Crystal record: CaCr2O6 (C2/m)

The starting structure is a calculated one from the Alexandria database (agm002174570).

How was it computed?
r2SCAN: meta-GGA DFT (VASP), gave the structure
HSE06: hybrid DFT (VASP), at the r2SCAN geometry
PBEsol: plane-wave DFT (Quantum ESPRESSO), relaxed for itself

Computing times, on virtual CPUs of a shared Intel Xeon server
Method | k-points | One run
r2SCAN (VASP) | 9×9×5 | not given
r2SCAN (GPAW) | 9×9×5 | 16 min on 8 CPUs
PBEsol (Quantum ESPRESSO) | 9×9×5 | not given
LAK (VASP) | 9×9×5 | not given
mBEEF (VASP) | 9×9×5 | not given
r2SCAN+SOC (VASP) | 9×9×5 | not given
HSE06 (VASP) | 5×5×3 | not given
PBEsol+DMFT (w2dynamics) | 10×10×6 | not given
One run is the wall time to compute the 9-atom cell from scratch, at fixed geometry with those k-points, plus any analysis of its bands, orbitals and charges, which differs between methods. DMFT's k-points and times are for primitive cells, which can have fewer atoms, and one run covers its bands and all the iterations of its loop.

The spins were started parallel, and another order may lie lower.

Where are the atoms?
The crystal is monoclinic (C2/m). Its primitive cell in POSCAR format:
CaCr2O6
1.0
5.2358 -1.862 -0.0606
5.2358 1.862 -0.0606
-1.6255 0 6.5722
O Ca Cr
6 1 2
Direct
0.0955 0.0955 0.7173
0.9045 0.9045 0.2827
0.2405 0.2405 0.3887
0.7595 0.7595 0.6113
0.3694 0.3694 0.8711
0.6306 0.6306 0.1289
0 0 0
0.2378 0.2378 0.6652
0.7622 0.7622 0.3348

What does the calculation predict?
Property | r2SCAN | HSE06 | PBEsol
Band gap (eV) | 0.44 | 2.30 | 0.11
Formation energy (eV/atom) | −2.237 | n/a | −2.189
Spin moment per atom (μB) | 0.22 | 0.22 | 0.22
Volume per atom (Å³) | 14.20 | n/a | 14.15

In r2SCAN the valence edge is mainly Cr d and O p; the conduction edge is mainly Cr d and O p. In GPAW, r2SCAN gives a band gap of 0.52 eV. The machine-learned potential PET-OMat-S disagrees on the volume per atom, giving 15.22 Å³. Dynamical mean-field theory (PBEsol+DMFT in w2dynamics; U = 5.7 eV and J = 0.7 eV on Cr d; a static U of 8 eV on O p) describes the paramagnet at 600 K. Such results depend on U and J, and a gap is typically 0.6 eV off. The paramagnet is an insulator, whose states are 73% Cr d just below the gap and 64% just above. It has a gap of about 0.3 eV and unscreened d moments of up to 1.0 μB.

What is known of its stability?
At 0 K, the machine-learned potential PET-OMat-S finds no imaginary vibration in a supercell of 72 atoms.